Computed properties of HfNbTaTiC4 (P-1)

This crystal was derived from HfNbTi2C4 (C2/m; itself made from TiNbC2 by substitution) by replacing 50% of the Ti by Ta in an ordered pattern.

How was it computed?
The geometry is from r2SCAN (our DFT code, 500 eV cutoff) under symmetry constraints. Single-point runs followed with the hybrid HSE06 (our DFT code). Values from PBEsol (our DFT code) follow a separate relaxation.

Computing times, on virtual CPUs of a shared AMD EPYC server
Method | k-points | One run
r2SCAN (our DFT code) | 6×6×6 | 99 s on 2 CPUs
r2SCAN (VASP) | 6×6×6 | not given
PBEsol (our DFT code) | 6×6×6 | 2 min on 1 CPU
TM (VASP) | 6×6×6 | not given
r2SCAN+SOC (our DFT code) | 6×6×6 | 1.9 min on 6 CPUs
HSE06 (our DFT code) | 6×6×6 | 2.6 min on 8 CPUs
HSE12+SOC (our DFT code) | 6×6×6 | 6.8 min on 16 CPUs
One run is the wall time to compute the 16-atom cell from scratch, at fixed geometry with those k-points, plus any analysis of its bands, orbitals and charges, which differs between methods.

The formation energy's elemental references include diamond-cubic C. HSE06 tends to make a metal's bands too wide and its moments too large, so a GGA is often nearer to measurement. The density of states is a broadened average over interpolated bands, and can be 20% or more from the value at the Fermi level itself.

Where are the atoms?
The crystal is triclinic (P-1). Its primitive cell in fractional coordinates:
a, b, c = 5.484, 6.334, 6.34 Å; α, β, γ = 59.96°, 90.03°, 73.22°
C 0.2579 0.7497 0.3725
C 0.2584 0.2489 0.3724
C 0.7423 0.7553 0.1198
C 0.7433 0.2522 0.1217
C 0.2577 0.2447 0.8802
C 0.2567 0.7478 0.8783
C 0.7421 0.2503 0.6275
C 0.7416 0.7511 0.6276
Ta 0.5026 0.5001 0.2486
Ta 0.4974 0.4999 0.7514
Ti 0.5022 0.0002 0.2484
Ti 0.4978 0.9998 0.7516
Nb 0 0 0
Nb 0 0.5 0
Hf 0 0.5 0.5
Hf 0 0 0.5

What is known of its stability?
At 0 K, PBEsol finds no imaginary vibration at the zone centre. Its r2SCAN energy of mixing from HfNbTi2C4 and HfNbTa2C4 in the C2/m structure is −17 meV/atom.

What does the calculation predict?
Property | r2SCAN | HSE06 | PBEsol
Formation energy (eV/atom) | −0.935 | n/a | −0.840
Volume per atom (Å³) | 11.23 | n/a | 11.01
Density of states within 0.4 eV of E_F (states/eV per atom) | 0.28 | 0.23 | 0.29

It has no band gap in r2SCAN, and the states at the Fermi level are mainly C p, Ti d and Nb d. It has none in HSE06 or HSE12+SOC either.